Relaxed structures: AlB2P2As

Films of AlB2P2As with (010) faces were cut to different thicknesses. Each has the bulk's composition, and bare surfaces. Indices refer to the conventional cell of the ordered crystal (Imm2). On the tetragonal axes of the simpler crystal in which P and As aren't told apart, (010) is of the type {100}. The in-plane lattice was held at the bulk's, and all atoms relaxed.

The (010) surface of AlB2P2As (Imm2), 3.4 Å film, relaxed in PBEsol (GPAW):
12
Lattice="3.413 0 0 0 15.2496 0 0 0 14.7178" pbc="T T F"
As 0 13.807 4.613
B 0 0.238 5.789
Al 1.707 12.871 5.965
P 1.707 1.02 6.222
B 1.707 2.752 6.933
P 0 3.625 7.138
P 1.707 11.249 7.579
B 0 10.377 7.785
P 0 8.645 8.496
Al 0 5.246 8.753
B 1.707 7.863 8.929
As 1.707 6.182 10.105

The (010) surface of AlB2P2As (Imm2), 5.2 Å film, relaxed in PBEsol (GPAW):
18
Lattice="3.413 0 0 0 15.2496 0 0 0 16.4355" pbc="T T F"
P 0 3.343 6.213
As 0 14.468 6.213
P 0 8.9 6.474
Al 1.707 12.847 6.724
B 1.707 2.589 6.913
B 1.707 7.993 6.937
B 0 0.06 8.218
P 1.707 1.159 8.218
Al 0 4.571 8.218
As 1.707 6.405 8.218
B 0 9.93 8.218
P 1.707 11.029 8.218
B 1.707 2.589 9.523
B 1.707 7.993 9.499
Al 1.707 12.847 9.712
P 0 8.9 9.961
P 0 3.343 10.222
As 0 14.468 10.223

The (010) surface of AlB2P2As (Imm2), 6.9 Å film, relaxed in PBEsol (GPAW):
24
Lattice="3.413 0 0 0 15.2496 0 0 0 18.1533" pbc="T T F"
P 0 3.161 6.191
P 0 8.757 6.372
As 0 14.745 6.379
B 1.707 7.885 6.84
Al 1.707 13.163 7.006
B 1.707 2.606 7.065
B 0 9.994 7.938
Al 0 4.556 8.034
P 1.707 11.069 7.998
As 1.707 6.389 8.183
B 0 0.226 8.399
P 1.707 1.322 8.525
P 0 8.947 9.628
B 1.707 7.851 9.755
As 0 14.014 9.97
Al 1.707 12.181 10.119
B 1.707 2.369 10.216
P 0 3.444 10.155
Al 0 5.538 11.148
B 0 10.231 11.088
B 0 0.261 11.313
P 1.707 1.132 11.781
As 1.707 7.12 11.774
P 1.707 10.786 11.962
